Relaxed structures: Ru5Pt2

Films of Ru5Pt2 with (010) faces were cut to different thicknesses. Each has the bulk's composition, and bare surfaces. The in-plane lattice was held at the bulk's, and all atoms relaxed.

Ru5Pt2 (Immm), relaxed in PBEsol:
{"group": "Immm", "cell": {"a": 2.685, "b": 3.794, "c": 18.995}, "sites": [["Pt", "4i", 0, 0, 0.289], ["Ru", "2a", 0, 0, 0], ["Ru", "4i", 0, 0, 0.137], ["Ru", "4i", 0, 0, 0.4308]]}

The (010) surface of Ru5Pt2 (Immm), 3.8 Å film, relaxed in r2SCAN:
14
Lattice="19.1154 0 0 0 2.6964 0 0 0 14.8958" pbc="T T F"
Pt 4.092 1.348 6.476
Pt 15.023 1.348 6.476
Ru 1.341 1.348 6.554
Ru 17.774 1.348 6.554
Ru 6.912 1.348 6.69
Ru 9.558 1.348 6.735
Ru 12.203 1.348 6.69
Ru 0 0 8.16
Ru 2.645 0 8.206
Ru 16.47 0 8.206
Ru 8.217 0 8.342
Ru 10.899 0 8.342
Pt 5.466 0 8.42
Pt 13.65 0 8.42

The (010) surface of Ru5Pt2 (Immm), 3.8 Å film, relaxed in PBEsol:
14
Lattice="18.9954 0 0 0 2.6853 0 0 0 14.8958" pbc="T T F"
Pt 4.072 1.343 6.486
Pt 14.924 1.343 6.486
Ru 1.335 1.343 6.56
Ru 17.66 1.343 6.56
Ru 6.862 1.343 6.683
Ru 9.498 1.343 6.728
Ru 12.133 1.343 6.683
Ru 0 0 8.168
Ru 2.636 0 8.212
Ru 16.36 0 8.212
Ru 8.163 0 8.336
Ru 10.833 0 8.336
Pt 5.426 0 8.41
Pt 13.569 0 8.41

The (010) surface of Ru5Pt2 (Immm), 5.7 Å film, relaxed in r2SCAN:
21
Lattice="19.1154 0 0 0 2.6964 0 0 0 16.7916" pbc="T T F"
Pt 4.045 1.348 6.53
Pt 15.071 1.348 6.53
Ru 1.32 1.348 6.616
Ru 6.979 1.348 6.574
Ru 9.558 1.348 6.561
Ru 12.136 1.348 6.574
Ru 17.796 1.348 6.616
Ru 0 0 8.396
Ru 2.594 0 8.396
Pt 5.544 0 8.396
Ru 8.278 0 8.396
Ru 10.837 0 8.396
Pt 13.571 0 8.396
Ru 16.522 0 8.396
Ru 1.32 1.348 10.176
Ru 6.979 1.348 10.217
Ru 9.558 1.348 10.231
Ru 12.136 1.348 10.217
Ru 17.796 1.348 10.176
Pt 4.045 1.348 10.262
Pt 15.071 1.348 10.262

The (010) surface of Ru5Pt2 (Immm), 5.7 Å film, relaxed in PBEsol:
21
Lattice="18.9954 0 0 0 2.6853 0 0 0 16.7916" pbc="T T F"
Pt 4.029 1.343 6.534
Pt 14.966 1.343 6.534
Ru 1.315 1.343 6.621
Ru 6.912 1.343 6.582
Ru 9.498 1.343 6.573
Ru 12.084 1.343 6.582
Ru 17.68 1.343 6.621
Ru 0 0 8.396
Ru 2.593 0 8.396
Pt 5.499 0 8.396
Ru 8.219 0 8.396
Ru 10.776 0 8.396
Pt 13.496 0 8.396
Ru 16.403 0 8.396
Ru 1.315 1.343 10.171
Ru 6.912 1.343 10.209
Ru 9.498 1.343 10.219
Ru 12.084 1.343 10.209
Ru 17.68 1.343 10.171
Pt 4.029 1.343 10.258
Pt 14.966 1.343 10.258

The (010) surface of Ru5Pt2 (Immm), 7.6 Å film, relaxed in r2SCAN:
28
Lattice="19.1154 0 0 0 2.6964 0 0 0 18.6874" pbc="T T F"
Pt 4.077 1.348 6.483
Pt 15.038 1.348 6.483
Ru 1.358 1.348 6.567
Ru 6.969 1.348 6.615
Ru 12.147 1.348 6.615
Ru 17.758 1.348 6.567
Ru 9.558 1.348 6.67
Ru 0 0 8.212
Ru 2.623 0 8.312
Ru 16.492 0 8.312
Pt 5.538 0 8.391
Ru 8.219 0 8.403
Ru 10.897 0 8.403
Pt 13.577 0 8.391
Ru 1.339 1.348 10.284
Pt 4.02 1.348 10.296
Pt 15.096 1.348 10.296
Ru 17.776 1.348 10.284
Ru 6.935 1.348 10.375
Ru 12.181 1.348 10.375
Ru 9.558 1.348 10.475
Ru 0 0 12.017
Ru 2.589 0 12.072
Ru 8.2 0 12.12
Ru 10.915 0 12.12
Ru 16.527 0 12.072
Pt 5.48 0 12.204
Pt 13.635 0 12.204

The (010) surface of Ru5Pt2 (Immm), 7.6 Å film, relaxed in PBEsol:
28
Lattice="18.9954 0 0 0 2.6853 0 0 0 18.6874" pbc="T T F"
Pt 4.053 1.343 6.497
Pt 14.942 1.343 6.497
Ru 1.343 1.343 6.587
Ru 6.906 1.343 6.616
Ru 12.089 1.343 6.616
Ru 17.652 1.343 6.587
Ru 9.498 1.343 6.67
Ru 0 0 8.245
Ru 2.619 0 8.323
Ru 16.376 0 8.323
Pt 5.497 0 8.394
Ru 8.165 0 8.398
Ru 10.831 0 8.398
Pt 13.498 0 8.394
Ru 1.333 1.343 10.29
Pt 4 1.343 10.294
Pt 14.995 1.343 10.294
Ru 17.663 1.343 10.29
Ru 6.879 1.343 10.364
Ru 9.498 1.343 10.443
Ru 12.117 1.343 10.364
Ru 0 0 12.018
Ru 2.591 0 12.071
Ru 8.154 0 12.1
Ru 10.841 0 12.1
Ru 16.404 0 12.071
Pt 5.445 0 12.19
Pt 13.551 0 12.19

The (010) surface of Ru5Pt2 (Immm), 9.5 Å film, relaxed in r2SCAN:
35
Lattice="19.1154 0 0 0 2.6964 0 0 0 20.5832" pbc="T T F"
Pt 4.027 1.348 6.489
Pt 15.088 1.348 6.489
Ru 1.332 1.348 6.62
Ru 6.977 1.348 6.556
Ru 9.558 1.348 6.592
Ru 12.138 1.348 6.556
Ru 17.783 1.348 6.62
Ru 0 0 8.312
Pt 5.537 0 8.333
Pt 13.578 0 8.333
Ru 2.601 0 8.395
Ru 8.24 0 8.379
Ru 10.875 0 8.379
Ru 16.514 0 8.395
Ru 1.355 1.348 10.292
Pt 4.065 1.348 10.292
Ru 6.919 1.348 10.292
Ru 9.558 1.348 10.292
Ru 12.197 1.348 10.292
Pt 15.05 1.348 10.292
Ru 17.76 1.348 10.292
Ru 2.601 0 12.188
Ru 8.24 0 12.204
Ru 10.875 0 12.204
Ru 16.514 0 12.188
Ru 0 0 12.271
Pt 5.537 0 12.25
Pt 13.578 0 12.25
Ru 1.332 1.348 13.963
Ru 6.977 1.348 14.027
Ru 9.558 1.348 13.991
Ru 12.138 1.348 14.027
Ru 17.783 1.348 13.963
Pt 4.027 1.348 14.094
Pt 15.088 1.348 14.094

The (010) surface of Ru5Pt2 (Immm), 9.5 Å film, relaxed in PBEsol:
35
Lattice="18.9954 0 0 0 2.6853 0 0 0 20.5832" pbc="T T F"
Pt 4.014 1.343 6.506
Pt 14.981 1.343 6.506
Ru 1.322 1.343 6.63
Ru 6.909 1.343 6.573
Ru 9.498 1.343 6.605
Ru 12.086 1.343 6.573
Ru 17.673 1.343 6.63
Ru 0 0 8.333
Ru 2.601 0 8.396
Pt 5.494 0 8.351
Ru 8.185 0 8.383
Ru 10.81 0 8.383
Pt 13.501 0 8.351
Ru 16.395 0 8.396
Ru 1.344 1.343 10.292
Pt 4.037 1.343 10.292
Ru 6.867 1.343 10.292
Ru 9.498 1.343 10.292
Ru 12.128 1.343 10.292
Pt 14.959 1.343 10.292
Ru 17.651 1.343 10.292
Ru 2.601 0 12.188
Pt 5.494 0 12.232
Ru 8.185 0 12.201
Ru 10.81 0 12.201
Pt 13.501 0 12.232
Ru 16.395 0 12.188
Ru 0 0 12.25
Ru 1.322 1.343 13.953
Ru 6.909 1.343 14.01
Ru 9.498 1.343 13.978
Ru 12.086 1.343 14.01
Ru 17.673 1.343 13.953
Pt 4.014 1.343 14.077
Pt 14.981 1.343 14.077
